Relaxed structures: K2Cd2O3

In K2Cd2O3, a fraction x of the Cd atoms was replaced by Zn. Every composition used one cell of 14 atoms with 4 of these sites, and the atoms and the lattice relaxed.

K2Cd2O3 (P21/c), relaxed in PBEsol (VASP):
{"group": "P2_1/c", "cell": {"a": 6.442, "b": 6.581, "c": 6.799, "beta": 118.31}, "sites": [["Cd", "4e", 0.341, 0.1258, 0.0808], ["K", "4e", 0.1535, 0.6544, 0.9085], ["O", "2a", 0, 0, 0], ["O", "4e", 0.3631, 0.0961, 0.762]]}

K2Zn2O3 (P21/c), relaxed in PBEsol (VASP):
{"group": "P2_1/c", "cell": {"a": 5.855, "b": 6.153, "c": 6.333, "beta": 114.77}, "sites": [["K", "4e", 0.1841, 0.6323, 0.9262], ["O", "2a", 0, 0, 0], ["O", "4e", 0.4086, 0.138, 0.7926], ["Zn", "4e", 0.3333, 0.1128, 0.0742]]}
